Tetragonal Sc2Ga4YAlN8 from first principles

Sc2Ga4YAlN8 was modelled from InGa2AlN4 (P-42m; itself made from Ga3AlN4 by substitution) by replacing In by Sc, then replacing 50% of the Al by Y in an ordered pattern.

We optimised the atoms and lattice with plane-wave PBEsol in VASP, keeping the symmetry. For comparison we relaxed it with the machine-learned potential PET-MAD-S 1.6.

Computing times, on virtual CPUs of a shared server
Method | k-points | One run
PBEsol (VASP) | 5×5×5 | 4.5 min on 2 CPUs
PET-MAD-S 1.6 | n/a | under 1 s on 1 CPU
One run is the wall time to compute the 16-atom cell from scratch, at fixed geometry with those k-points, plus any analysis of its bands, orbitals and charges, which differs between methods.

data_Sc2Ga4YAlN8
_symmetry_space_group_name_H-M 'I-4m2'
_symmetry_Int_Tables_number 119
_cell_length_a 6.644
_cell_length_b 6.644
_cell_length_c 9.243
_cell_angle_alpha 90
_cell_angle_beta 90
_cell_angle_gamma 90
loop_
_atom_site_label
_atom_site_fract_x
_atom_site_fract_y
_atom_site_fract_z
N1 0.2639 0 0.1366
N2 0 0.2343 0.3721
Y1 0 0 0
Al1 0 0 0.5
Ga1 0.2533 0.2467 0.25
Sc1 0 0.5 0.0029

Y has 4 N at 2.16 Å; Sc has 4 N at 2.03 to 2.11 Å; Al has 4 N at 1.95 Å.

At 0 K, PET-MAD-S 1.6 finds no imaginary vibration at the zone centre. Its PBEsol energy of mixing from ScGa2AlN4 and ScGa2YN4 in the P-42m structure is +28 meV/atom.

Property | PBEsol | PET-MAD-S 1.6
Band gap (eV) | 1.70 | n/a
Formation energy (eV/atom) | −0.990 | −1.091
Volume per atom (Å³) | 12.75 | 12.83
Bulk modulus (GPa) | n/a | 160
Harmonic-mean electron mass (m_e) | 0.251 | n/a
Harmonic-mean hole mass (m_e) | 1.39 | n/a

In PBEsol the gap is indirect; the valence edge is mainly N p; the conduction edge is mainly N s and Ga s.